Relaxed structures: LaCoGe2

Films of LaCoGe2 with (001) faces were cut to different thicknesses. Each has the bulk's composition, and bare surfaces. The in-plane lattice was held at the bulk's, and all atoms relaxed.

The (001) surface of LaCoGe2 (Cmcm), 6.3 Å film, relaxed in r2SCAN:
12
Lattice="8.6585 -0.0217 0 -1.068 4.1876 0 0 0 17.2028" pbc="T T F"
La 1.756 0.448 6.55
Ge 7.43 1.895 6.485
Ge 3.572 3.141 6.453
Co 5.162 1.317 6.577
Ge 4.051 1.033 8.601
Ge 0.112 2.258 8.601
Co 2.388 2.839 8.601
La 5.823 3.715 8.601
Co 5.162 1.317 10.625
La 1.756 0.448 10.653
Ge 7.43 1.895 10.718
Ge 3.572 3.141 10.75

The (001) surface of LaCoGe2 (Cmcm), 6.3 Å film, relaxed in PBEsol:
12
Lattice="8.6085 -0.0011 0 -1.052 4.1248 0 0 0 17.2028" pbc="T T F"
Ge 7.394 1.886 6.482
Ge 3.561 3.105 6.458
La 1.75 0.446 6.579
Co 5.145 1.312 6.59
Ge 4.021 1.025 8.601
Ge 0.109 2.224 8.601
Co 2.371 2.801 8.601
La 5.792 3.674 8.601
La 1.75 0.446 10.623
Co 5.145 1.312 10.613
Ge 7.394 1.886 10.721
Ge 3.561 3.105 10.745

The (001) surface of LaCoGe2 (Cmcm), 8.4 Å film, relaxed in r2SCAN:
16
Lattice="8.6585 -0.0217 0 -1.068 4.1876 0 0 0 19.3042" pbc="T T F"
Ge 3.643 3.159 6.413
La 1.812 0.462 6.539
Ge 7.436 1.896 6.466
Co 5.186 1.323 6.592
Ge 0.157 2.27 8.549
Co 2.425 2.849 8.507
La 5.831 3.717 8.609
Ge 4.087 1.042 8.655
Ge 3.504 3.124 10.65
La 1.759 0.449 10.696
Co 5.165 1.317 10.797
Ge 7.434 1.896 10.755
Co 2.405 2.843 12.712
Ge 0.155 2.27 12.838
La 5.779 3.704 12.765
Ge 3.948 1.007 12.891

The (001) surface of LaCoGe2 (Cmcm), 8.4 Å film, relaxed in PBEsol:
16
Lattice="8.6085 -0.0011 0 -1.052 4.1248 0 0 0 19.3042" pbc="T T F"
Ge 3.622 3.12 6.426
Ge 7.399 1.887 6.468
La 1.803 0.46 6.579
Co 5.162 1.317 6.618
Co 2.406 2.81 8.517
Ge 0.153 2.236 8.563
La 5.802 3.676 8.608
Ge 4.053 1.034 8.667
Ge 3.503 3.09 10.637
La 1.754 0.447 10.696
Ge 7.404 1.888 10.741
Co 5.151 1.314 10.787
Co 2.394 2.807 12.686
La 5.754 3.664 12.725
Ge 0.157 2.237 12.837
Ge 3.935 1.003 12.878

The (001) surface of LaCoGe2 (Cmcm), 10.5 Å film, spin-polarized, relaxed in r2SCAN:
20
Lattice="8.6585 -0.0217 0 -1.068 4.1876 0 0 0 21.4056" pbc="T T F"
Ge 3.492 3.121 6.339
La 1.781 0.454 6.499
Co 5.18 1.321 6.495
Ge 7.53 1.92 6.494
Co 2.435 2.851 8.498
Ge 4.02 1.025 8.637
Ge 0.172 2.274 8.588
La 5.81 3.712 8.552
La 1.753 0.447 10.703
Co 5.133 1.309 10.703
Ge 7.391 1.885 10.703
Ge 3.463 3.113 10.703
Ge 4.02 1.025 12.769
Ge 0.172 2.274 12.818
Co 2.435 2.851 12.908
La 5.81 3.712 12.854
La 1.781 0.454 14.907
Co 5.18 1.321 14.911
Ge 7.53 1.92 14.911
Ge 3.492 3.121 15.067

The (001) surface of LaCoGe2 (Cmcm), 10.5 Å film, spin-polarized, relaxed in PBEsol:
20
Lattice="8.6085 -0.0011 0 -1.052 4.1248 0 0 0 21.4056" pbc="T T F"
Ge 3.577 3.109 6.415
Ge 7.414 1.891 6.495
La 1.779 0.454 6.565
Co 5.158 1.316 6.589
Co 2.395 2.807 8.527
Ge 4.019 1.025 8.623
Ge 0.152 2.235 8.585
La 5.776 3.67 8.603
La 1.755 0.448 10.703
Co 5.111 1.303 10.703
Ge 7.347 1.874 10.703
Ge 3.465 3.08 10.703
Ge 4.019 1.025 12.782
Ge 0.152 2.235 12.82
La 5.776 3.67 12.803
Co 2.395 2.807 12.879
La 1.779 0.454 14.841
Co 5.158 1.316 14.817
Ge 7.414 1.891 14.91
Ge 3.577 3.109 14.991

The (001) surface of LaCoGe2 (Cmcm), 12.6 Å film, relaxed in r2SCAN:
24
Lattice="8.6585 -0.0217 0 -1.068 4.1876 0 0 0 23.5069" pbc="T T F"
Ge 3.64 3.158 6.385
La 1.802 0.46 6.518
Ge 7.465 1.904 6.478
Co 5.21 1.329 6.552
Co 2.43 2.85 8.479
Ge 4.076 1.04 8.586
Ge 0.175 2.275 8.562
La 5.834 3.718 8.584
La 1.795 0.458 10.695
Co 5.144 1.312 10.706
Ge 7.391 1.885 10.708
Ge 3.526 3.129 10.656
Ge 0.2 2.281 12.799
Co 2.446 2.854 12.801
La 5.795 3.708 12.812
Ge 4.064 1.037 12.851
La 1.757 0.448 14.923
Ge 7.415 1.891 14.945
Ge 3.514 3.126 14.921
Co 5.16 1.316 15.027
Ge 0.125 2.262 17.029
Co 2.381 2.837 16.955
La 5.789 3.706 16.989
Ge 3.95 1.007 17.122

The (001) surface of LaCoGe2 (Cmcm), 12.6 Å film, relaxed in PBEsol:
24
Lattice="8.6085 -0.0011 0 -1.052 4.1248 0 0 0 23.5069" pbc="T T F"
Ge 3.631 3.123 6.421
Ge 7.429 1.895 6.498
La 1.795 0.458 6.581
Co 5.188 1.323 6.58
Co 2.419 2.814 8.512
Ge 4.055 1.034 8.613
Ge 0.175 2.241 8.592
La 5.807 3.678 8.605
La 1.785 0.455 10.704
Co 5.134 1.309 10.709
Ge 7.36 1.877 10.713
Ge 3.514 3.093 10.677
Ge 4.042 1.031 12.83
Ge 0.196 2.247 12.794
Co 2.422 2.814 12.798
La 5.771 3.668 12.803
La 1.75 0.446 14.902
Ge 7.381 1.883 14.915
Ge 3.502 3.09 14.894
Co 5.137 1.31 14.995
Co 2.368 2.801 16.927
La 5.762 3.666 16.926
Ge 0.127 2.229 17.008
Ge 3.925 1.001 17.086
